Crystal record: Er2MnS4 (P21)

The starting structure is Materials Project mp-1225595.

Method
VASP relaxed the atoms and the lattice in PBE, with PBE PAW potentials (S, Mn_pv, Er_3), a 520 eV cutoff, Gaussian smearing of 0.05 eV and 4×3×2 k-points along the computed cell's own vectors. The spins are collinear and spin–orbit coupling is left out, so no moment has an orbital part. An atom's moment is the part within a sphere round it, so the atoms' moments needn't add up to the cell's. In a test, such moments on V to Ni lay typically 0.2 to 0.4 μB from measured ordered moments. In a test, a search of spin orders like the one below ended with antiparallel spins for three in four known antiferromagnets, and with parallel ones for seven in eight ferromagnets.

Computing times, on virtual CPUs of a shared Intel Xeon server
Method | k-points | Work | Runs | Total CPU time
PBE (VASP) | 4×3×2 | 1 cell of 28 atoms, relaxed | 8 | 11 h
A total includes any relaxation, mostly from another method's geometry, and further runs for band edges, spin states, other properties or references, whose cells and meshes can differ.

The relaxed crystal lies within 0.1 Å of the higher symmetry Cmc21. In a test of crystals so near a higher symmetry, about one in twenty had stopped over 1 meV per atom short of its minimum. The 4f electrons of Er are frozen in the core, as in Er³⁺, so no computed moment includes theirs. By Hund's rules the free ion has 9 μB, from spin and orbit together, and a crystal's field can lower that. The PBE formation energy is against the pure elements, each relaxed by the same method. It includes the fitted corrections of Wang et al. (2021) that the Materials Project uses: −0.503 eV for each S. In a test on known compounds, such values lay typically 0.05 eV per atom from measured enthalpies, and over 0.18 in one case of ten. It doesn't show whether the crystal is stable against other compounds.

Results
Property | Method and value
Net spin moment of the 28-atom cell, without the 4f electrons of Er | PBE gives 0.00 μB
Formation energy | PBE gives −1.893 eV/atom
Volume | PBE gives 21.06 Å³ per atom

In PBE the state given has antiparallel spins that cancel, and a gap at the computed k-points. Its spins started with sizes of 5 μB on Mn. The cell was doubled to hold this order. The crystal was first relaxed from a start with parallel spins, and two other patterns of signs were then tried at that geometry. The lower lay 30 meV per atom of Mn below the first state, so it was relaxed in its turn and is the one given. The first had parallel spins, with a net moment of 19.97 μB for this cell. An order that wasn't tried may lie lower. The relaxation kept the symmetry of the atoms and their starting spins. Any distortions of under 0.02 Å were then averaged out. The crystal started in the space group Cmc21 and ended in P21. That change may belong to this one state at 0 K, and need not be seen in a sample.

Structure
The crystal is monoclinic (P21). Its 28-atom cell in fractional coordinates:
a, b, c = 6.427, 7.518, 12.755 Å; α, β, γ = 90°, 90°, 73.06°
S 0.5829 0.1043 0.6357
S 0.4171 0.3957 0.1357
S 0.9713 0.2576 0.9934
S 0.0287 0.2424 0.4934
S 0.5175 0.1207 0.8957
S 0.4825 0.3793 0.3957
S 0.0751 0.4817 0.7683
S 0.9249 0.0183 0.2683
S 0.5829 0.6043 0.6357
S 0.4171 0.8957 0.1357
S 0.9713 0.7576 0.9934
S 0.0287 0.7424 0.4934
S 0.5175 0.6207 0.8957
S 0.4825 0.8793 0.3957
S 0.0751 0.9817 0.7683
S 0.9249 0.5183 0.2683
Mn 0.2517 0.4376 0.946
Mn 0.7483 0.0624 0.446
Mn 0.2517 0.9376 0.946
Mn 0.7483 0.5624 0.446
Er 0.7621 0.3097 0.7867
Er 0.2379 0.1903 0.2867
Er 0.2783 0.4302 0.5822
Er 0.7217 0.0698 0.0822
Er 0.7621 0.8097 0.7867
Er 0.2379 0.6903 0.2867
Er 0.2783 0.9302 0.5822
Er 0.7217 0.5698 0.0822

Spin moments in μB, without the 4f electrons of Er, in the same order of atoms:
PBE: 0.02 0.02 0.00 0.00 0.00 0.00 0.02 0.02 −0.02 −0.02 0.00 0.00 0.00 0.00 −0.02 −0.02 4.26 4.26 −4.26 −4.26 −0.04 −0.04 0.05 0.05 0.04 0.04 −0.05 −0.05